Magnetic moments of Er4Co2P5 (P-3m1)

The starting structure is that of Pr4Mn2As5 (P-3m1), with Pr replaced by Er, Mn replaced by Co, and As replaced by P.

VASP relaxed the atoms and the lattice in PBE, with PBE PAW potentials (P, Co, Er_3), a 520 eV cutoff, Gaussian smearing of 0.1 eV and 8×8×2 k-points along the computed cell's own vectors. The spins are collinear and spin–orbit coupling is left out, so no moment has an orbital part. An atom's moment is the part within a sphere round it, so the atoms' moments needn't add up to the cell's.

Computing times, on virtual CPUs of a shared Intel Xeon server
Method | k-points | Work | Runs | Total CPU time
PBE (VASP) | 8×8×2 | 1 cell of 11 atoms, relaxed | 5 | 2.9 h
A total includes any relaxation, mostly from another method's geometry, and further runs for band edges, spin states, other properties or references, whose cells and meshes can differ.

The 4f electrons of Er are frozen in the core, as in Er³⁺, so no computed moment includes theirs. By Hund's rules the free ion has 9 μB, from spin and orbit together, and a crystal's field can lower that. The PBE formation energy is against the pure elements, each relaxed by the same method, and has no fitted corrections. In a test on known compounds, such values lay typically 0.05 eV per atom from measured enthalpies, and over 0.18 in one case of ten. It doesn't show whether the crystal is stable against other compounds.

Property | Method and value
Net spin moment of the 11-atom cell, without the 4f electrons of Er | PBE gives 0.00 μB
Formation energy | PBE gives −1.300 eV/atom
Volume | PBE gives 18.78 Å³ per atom

In PBE the state given has no atom with a moment of 0.1 μB or more, and no gap or one of under 0.1 eV. Its spins started with sizes of 2.5 μB on Co. The crystal was first relaxed from a start with parallel spins, and two other patterns of signs were then tried at that geometry. Both ended with much the same moments as the first. An order that wasn't tried may lie lower. The relaxation kept the symmetry of the atoms and their starting spins. Any distortions of under 0.02 Å were then averaged out.

The crystal is trigonal (P-3m1). Its 11-atom cell in extended XYZ format, in Å:
11
Lattice="3.8491 0 0 -1.9246 3.3334 0 0 0 16.1035" pbc="T T T"
P 1.925 1.111 9.387
P 0 2.222 6.716
P 1.925 1.111 3.304
P 0 2.222 12.8
P 0 0 0
Co 1.925 1.111 7.214
Co 0 2.222 8.889
Er 1.925 1.111 14.461
Er 0 2.222 1.643
Er 0 0 11.188
Er 0 0 4.915

Spin moments in μB, without the 4f electrons of Er, in the same order of atoms:
PBE: 0.00 0.00 0.00 0.00 0.00 0.00 0.00 0.00 0.00 0.00 0.00